WIr4Al5 (P4/mmm)

This crystal was built from TiIr4Al5 (P4/mmm) by replacing Ti by W.

r2SCAN: meta-GGA DFT (our DFT code), gave the structure
HSE06: hybrid DFT (our DFT code), relaxed for itself
PBEsol: plane-wave DFT (our DFT code), relaxed for itself

Computing times, on virtual CPUs of a shared AMD EPYC server
Method | k-points | One run
r2SCAN (our DFT code) | 11×11×2 | 36 s on 1 CPU
r2SCAN (VASP) | 11×11×2 | not given
PBEsol (our DFT code) | 11×11×2 | 28 s on 1 CPU
r2SCAN+rVV10 (VASP) | 11×11×2 | not given
OFR2 (VASP) | 11×11×2 | not given
HSE06 (our DFT code) | 10×10×2 | 45 s on 4 CPUs
HSEsol (our DFT code) | 10×10×2 | 49 s on 4 CPUs
One run is the wall time to compute the 10-atom cell from scratch, at fixed geometry with those k-points, plus any analysis of its bands, orbitals and charges, which differs between methods.

A machine-learned potential finds that this structure, once disturbed, distorts and gains at least 5 meV per atom. HSE06 tends to make a metal's bands too wide and its moments too large, so a GGA is often nearer to measurement. The density of states is a broadened average over interpolated bands, and can be 20% or more from the value at the Fermi level itself.

Property | r2SCAN | HSE06 | PBEsol
Formation energy (eV/atom) | −0.788 | −0.880 | −0.699
Volume per atom (Å³) | 13.74 | 13.64 | 13.67
Bulk modulus (GPa) | n/a | n/a | 235
Density of states at E_F (states/eV per atom) | 0.39 | 0.24 | 0.42
Shear modulus (GPa) | n/a | n/a | 104
Debye temperature from elasticity (K) | n/a | n/a | 390

It has no band gap in r2SCAN, and the states at the Fermi level are mainly W d and Ir d. It has none in HSE06 or HSEsol either.

At 0 K, PBEsol finds no imaginary vibration at the zone centre, though the machine-learned potential MACE-MPA-0 finds it unstable, with imaginary vibration in a supercell of 40 atoms (down to 85i cm⁻¹).

{"space_group": "P4/mmm (No. 123)", "abc_angstrom": [2.969, 2.969, 15.582], "angles": [90, 90, 90], "sites": [["Al", "1d", 0.5, 0.5, 0.5], ["Al", "2h", 0.5, 0.5, 0.1121], ["Al", "2h", 0.5, 0.5, 0.3057], ["W", "1a", 0, 0, 0], ["Ir", "2g", 0, 0, 0.2092], ["Ir", "2g", 0, 0, 0.4034]]}